Relaxed structures: Sr3CaAu

In Sr3CaAu, every Sr atom was replaced by Ba or La. Each began in the structure of Sr3CaAu, and the atoms and the lattice relaxed within its symmetry.

Sr3CaAu (Pm-3m), relaxed in PBEsol (our DFT code):
{"group": "Pm-3m", "cell": {"a": 6.047}, "sites": [["Au", "1b", 0.5, 0.5, 0.5], ["Ca", "1a", 0, 0, 0], ["Sr", "3c", 0, 0.5, 0.5]]}

Sr3CaAu (Pm-3m), relaxed in rSCAN (GPAW):
{"group": "Pm-3m", "cell": {"a": 6.167}, "sites": [["Au", "1b", 0.5, 0.5, 0.5], ["Ca", "1a", 0, 0, 0], ["Sr", "3c", 0, 0.5, 0.5]]}

Sr3CaAu (Pm-3m), relaxed in vdW-DF-cx (SIESTA):
{"group": "Pm-3m", "cell": {"a": 5.986}, "sites": [["Au", "1b", 0.5, 0.5, 0.5], ["Ca", "1a", 0, 0, 0], ["Sr", "3c", 0, 0.5, 0.5]]}

Ba3CaAu (Pm-3m), relaxed in rSCAN (GPAW):
{"group": "Pm-3m", "cell": {"a": 6.499}, "sites": [["Au", "1b", 0.5, 0.5, 0.5], ["Ba", "3c", 0, 0.5, 0.5], ["Ca", "1a", 0, 0, 0]]}

Ba3CaAu (Pm-3m), relaxed in vdW-DF-cx (SIESTA):
{"group": "Pm-3m", "cell": {"a": 6.243}, "sites": [["Au", "1b", 0.5, 0.5, 0.5], ["Ba", "3c", 0, 0.5, 0.5], ["Ca", "1a", 0, 0, 0]]}

La3CaAu (Pm-3m), unstable to distortion according to a learned potential, relaxed in PBEsol (our DFT code):
{"group": "Pm-3m", "cell": {"a": 5.837}, "sites": [["Au", "1b", 0.5, 0.5, 0.5], ["Ca", "1a", 0, 0, 0], ["La", "3c", 0, 0.5, 0.5]]}

La3CaAu (Pm-3m), unstable to distortion according to a learned potential, relaxed in vdW-DF-cx (SIESTA):
{"group": "Pm-3m", "cell": {"a": 5.836}, "sites": [["Au", "1b", 0.5, 0.5, 0.5], ["Ca", "1a", 0, 0, 0], ["La", "3c", 0, 0.5, 0.5]]}

La3CaAu (Pm-3m), held on the lattice of Sr3CaAu, relaxed in r2SCAN (our DFT code):
{"group": "Pm-3m", "cell": {"a": 6.147}, "sites": [["Au", "1b", 0.5, 0.5, 0.5], ["Ca", "1a", 0, 0, 0], ["La", "3c", 0, 0.5, 0.5]]}

La3CaAu (Pm-3m), held on the lattice of Sr3CaAu, relaxed in PBEsol (our DFT code):
{"group": "Pm-3m", "cell": {"a": 6.047}, "sites": [["Au", "1b", 0.5, 0.5, 0.5], ["Ca", "1a", 0, 0, 0], ["La", "3c", 0, 0.5, 0.5]]}

La3CaAu (Pm-3m), held on the lattice of Sr3CaAu, relaxed in vdW-DF-cx (SIESTA):
{"group": "Pm-3m", "cell": {"a": 5.986}, "sites": [["Au", "1b", 0.5, 0.5, 0.5], ["Ca", "1a", 0, 0, 0], ["La", "3c", 0, 0.5, 0.5]]}
